Crystal record: LaPt2Al2B (P4/mmm)

This crystal was derived from LaOs2Al2B (P4/mmm) by replacing Os by Pt.

Our DFT code relaxed the cell in r2SCAN, with our DFT code's soft PAW datasets, plane waves to 500 eV, Gaussian smearing of 0.1 eV. A copy was also relaxed with PBEsol (our DFT code).

Computing times, on virtual CPUs of a shared AMD EPYC server
Method | k-points | One run
r2SCAN (our DFT code) | 9×9×7 | 30 s on 1 CPU
r2SCAN (VASP) | 9×9×7 | not given
PBEsol (our DFT code) | 9×9×7 | 20 s on 1 CPU
SCAN (GPAW) | 9×9×7 | not given
MS-PBEl (VASP) | 9×9×7 | not given
HSE06 (our DFT code) | 7×7×6 | 33 s on 4 CPUs
HISS (our DFT code) | 7×7×6 | 35 s on 4 CPUs
RPA@r2SCAN (VASP) | n/a | not given
One run is the wall time to compute the 6-atom cell from scratch, at fixed geometry with those k-points, plus any analysis of its bands, orbitals and charges, which differs between methods. The RPA's time for a cell covers about twenty starts of its program, on the primitive cell and several k-meshes, which count as one run.

A machine-learned potential finds that this structure, once disturbed, distorts and gains at least 84 meV per atom. The plasma energy is the unscreened one, from the bands' slopes on the Fermi surface, which was sampled on a fine grid of its own, and not on the k-mesh. It is not the plasmon's energy, which is shifted by transitions between bands. Among metals that have been measured, Drude fits to optical data mostly come within 10% of such values for simple and noble metals. They are up to about 40% lower for transition metals and their compounds, and lower still for strongly correlated ones. The mean over directions is a root mean square, and can be far from the value in any one direction: here the values in the basal plane and along c differ by a factor of up to 1.6. Spin-orbit coupling can matter with Pt: in tests on metals with 5d elements, it lowered the plasma energy by 5% typically and 17% at most. The product ρλ of resistivity and mean free path follows from the Fermi surface alone, which was sampled on a fine grid of its own, and not on the k-mesh. It assumes one mean free path λ for all electrons, and gives neither ρ nor λ by itself. The smaller it is, the less resistivity a thin film's or wire's surfaces add. As a guide to real films it is rough: among metals that have been measured, fits to resistivity against thickness match it for some, and are larger for most, at times tenfold. The mean over directions is a harmonic one, and can be far from the value in any one direction: here the values in the basal plane and along c differ by a factor of up to 2.2. Spin-orbit coupling can matter with Pt: in tests on W and Pt, it raised ρλ by 10 to 25%.

The crystal is tetragonal (P4/mmm). Its primitive cell in extended XYZ format, in Å:
6
Lattice="4.3347 0 0 0 4.3347 0 0 0 5.6256" pbc="T T T"
B 0 0 2.813
Al 2.167 2.167 1.34
Al 2.167 2.167 4.285
La 0 0 0
Pt 0 2.167 2.813
Pt 2.167 0 2.813

Property | r2SCAN | PBEsol
Formation energy (eV/atom) | −0.727 | −0.677
Volume per atom (Å³) | 17.62 | 17.25
Drude plasma energy (mean over directions), in eV | 4.60 | 4.52
Resistivity times mean free path, ρλ (mean over directions), in 10⁻¹⁶ Ω m² | 13.4 | 12.8

It has no band gap in r2SCAN. It has none in HSE06 or HISS either.

At 0 K, PBEsol finds it unstable, with imaginary vibration at the zone centre (down to 105i cm⁻¹). The RPA's numerical error is about 5 meV per atom in a crystal with a clear gap and 15 in one without, or at times three times that, so it doesn't resolve smaller differences. In RPA@r2SCAN (VASP), at the r2SCAN geometry, this crystal's formation energy from the elements is −0.689 eV/atom.